Relaxed structures: PtSi

One point defect at a time was put into strained PtSi: Si vacancy; Pt vacancy. The perfect cell has 32 atoms. Its lattice was held, and the atoms relaxed.

PtSi (Pnma), under -2% of biaxial strain in the (001) plane, relaxed in PBEsol:
{"group": "Pnma", "cell": {"a": 5.473, "b": 3.535, "c": 6.034}, "sites": [["Pt", "4c", 0, 0.75, 0.8087], ["Si", "4c", 0.1771, 0.25, 0.5807]]}

A neutral Si vacancy in PtSi (Pnma), under -2% of biaxial strain in the (001) plane, 32-atom cell, relaxed in PBEsol:
31
Lattice="-5.473 0 -6.0342 5.473 0 -6.0342 5.473 -7.0704 0" pbc="T T T"
Pt 0.011 -0.882 -10.92
Pt 2.752 -4.383 -10.237
Si 6.457 -6.187 -9.528
Si 0.993 -2.644 -9.55
Si 4.466 -4.443 -8.537
Si -1.007 -0.86 -8.537
Pt 2.703 -6.187 -7.959
Pt 8.229 -6.187 -7.873
Pt 2.723 -2.661 -7.858
Pt 5.449 -6.187 -7.228
Pt 5.464 -2.664 -7.212
Pt -0.009 -2.638 -7.212
Si 1.876 -4.517 -6.463
Si 7.204 -4.431 -6.517
Si 1.731 -0.871 -6.517
Si -3.597 -0.786 -6.463
Si 9.196 -6.187 -5.549
Si 3.712 -2.717 -5.537
Si -1.761 -2.586 -5.537
Pt 0.011 -4.42 -4.886
Pt 5.457 -4.396 -4.859
Pt -0.016 -0.907 -4.859
Pt 2.699 -4.437 -4.154
Pt -2.774 -0.866 -4.154
Pt 2.752 -0.92 -4.203
Si 6.422 -6.187 -3.558
Si 0.993 -2.659 -3.515
Si 4.501 -4.421 -2.562
Si -0.972 -0.882 -2.562
Pt 2.723 -2.642 -1.823
Pt 5.48 -6.187 -1.177

A neutral Pt vacancy in PtSi (Pnma), under -2% of biaxial strain in the (001) plane, 32-atom cell, relaxed in PBEsol:
31
Lattice="-5.473 0 -6.0342 5.473 0 -6.0342 5.473 -7.0704 0" pbc="T T T"
Pt -0.008 -0.84 -10.911
Pt 2.732 -4.391 -10.113
Si 0.969 -2.64 -9.554
Si 6.582 -6.187 -9.456
Si 4.511 -4.405 -8.563
Si -0.962 -0.898 -8.563
Pt 2.702 -2.479 -7.859
Pt 2.737 -6.187 -7.832
Pt 5.53 -6.187 -7.246
Pt -0.026 -2.681 -7.218
Pt 5.447 -2.622 -7.218
Si 7.303 -4.634 -6.532
Si 1.768 -4.359 -6.533
Si -3.705 -0.944 -6.533
Si 1.83 -0.669 -6.532
Si 9.055 -6.187 -5.715
Si 3.727 -6.187 -5.56
Si -1.761 -2.672 -5.528
Si 3.712 -2.631 -5.528
Pt -0.008 -4.463 -4.876
Pt 5.491 -4.421 -4.901
Pt 0.018 -0.881 -4.901
Pt 2.737 -4.474 -4.186
Pt -2.736 -0.829 -4.186
Pt 2.732 -0.912 -4.078
Si 6.464 -6.187 -3.49
Si 0.969 -2.663 -3.52
Si 4.453 -4.459 -2.514
Si -1.02 -0.844 -2.514
Pt 2.702 -2.823 -1.825
Pt 5.413 -6.187 -1.206
